Relaxed structures: V2O3

Shear strain was applied to V2O3 between [0001] and [1-100]. The strain is the decrease of the right angle between them, in hundredths of a radian. Only the atoms relaxed in the strained cells.

V2O3 (R-3c), +1.5% shear strain between [0001] and [1-100], spin-polarized, relaxed in PBEsol (VASP):
{"group": "C2/c", "cell": {"a": 8.281, "b": 4.781, "c": 5.456, "beta": 119.53}, "sites": [["O", "4e", 0, 0.4247, 0.75], ["O", "8f", 0.1628, 0.0883, 0.2483], ["V", "8f", 0.0906, 0.2494, 0.5196]]}

V2O3 (R-3c), +3% shear strain between [0001] and [1-100], spin-polarized, relaxed in PBEsol (VASP):
{"group": "C2/c", "cell": {"a": 8.281, "b": 4.781, "c": 5.421, "beta": 118.88}, "sites": [["O", "4e", 0, 0.4253, 0.75], ["O", "8f", 0.1626, 0.0894, 0.2464], ["V", "8f", 0.0911, 0.2487, 0.5196]]}

V2O3 (R-3c), +4.5% shear strain between [0001] and [1-100], spin-polarized, relaxed in PBEsol (VASP):
{"group": "C2/c", "cell": {"a": 8.282, "b": 4.781, "c": 5.385, "beta": 118.23}, "sites": [["O", "4e", 0, 0.4258, 0.75], ["O", "8f", 0.1626, 0.0905, 0.2445], ["V", "8f", 0.0918, 0.248, 0.5198]]}
